Au2Ag2Ga (Cmcm)

Au2Ag2Ga was derived from Au2Ag2Ga (C2/c) by relaxing it anew from a structure of space group Cmcm.

Method
The geometry is from r2SCAN (VASP, 450 eV cutoff) under symmetry constraints. Values from PBEsol (Quantum ESPRESSO) and the machine-learned potential SevenNet-l3i5 follow a separate relaxation.

Computing times, on virtual CPUs of a shared AMD EPYC server
Method | k-points | One run
r2SCAN (VASP) | 7×7×6 | not given
PBEsol (Quantum ESPRESSO) | 7×7×6 | 3.3 min on 16 CPUs
SevenNet-l3i5 | n/a | under 1 s on 1 CPU
One run is the wall time to compute the 10-atom cell from scratch, at fixed geometry with those k-points, plus any analysis of its bands, orbitals and charges, which differs between methods.

A machine-learned potential finds that this structure, once disturbed, distorts and gains at least 44 meV per atom. The density of states is a broadened average over interpolated bands, and can be 20% or more from the value at the Fermi level itself.

Structure
The crystal is orthorhombic (Cmcm). Its primitive cell in JSON:
{"lattice_angstrom": [[2.3468, -6.7594, 0.0], [2.3468, 6.7594, 0.0], [0.0, 0.0, 5.6138]], "species": ["Ga", "Ga", "Ag", "Ag", "Ag", "Ag", "Au", "Au", "Au", "Au"], "fractional": [[0.6031, 0.3969, 0.75], [0.3969, 0.6031, 0.25], [0.0, 0.0, 0.5], [0.0, 0.0, 0.0], [0.8027, 0.1973, 0.75], [0.1973, 0.8027, 0.25], [0.4129, 0.5871, 0.75], [0.5871, 0.4129, 0.25], [0.1893, 0.8107, 0.75], [0.8107, 0.1893, 0.25]]}

Properties
Property | r2SCAN | PBEsol | SevenNet-l3i5
Formation energy (eV/atom) | −0.068 | −0.067 | −0.071
Volume per atom (Å³) | 17.81 | 17.19 | 18.56
Density of states at E_F (states/eV per atom) | 0.26 | 0.26 | n/a

It has no band gap in r2SCAN.

Stability
At 0 K, SevenNet-l3i5 finds a vibration that is very soft or unstable. In r2SCAN another structure, of space group C2/c, lies 7 meV/atom lower.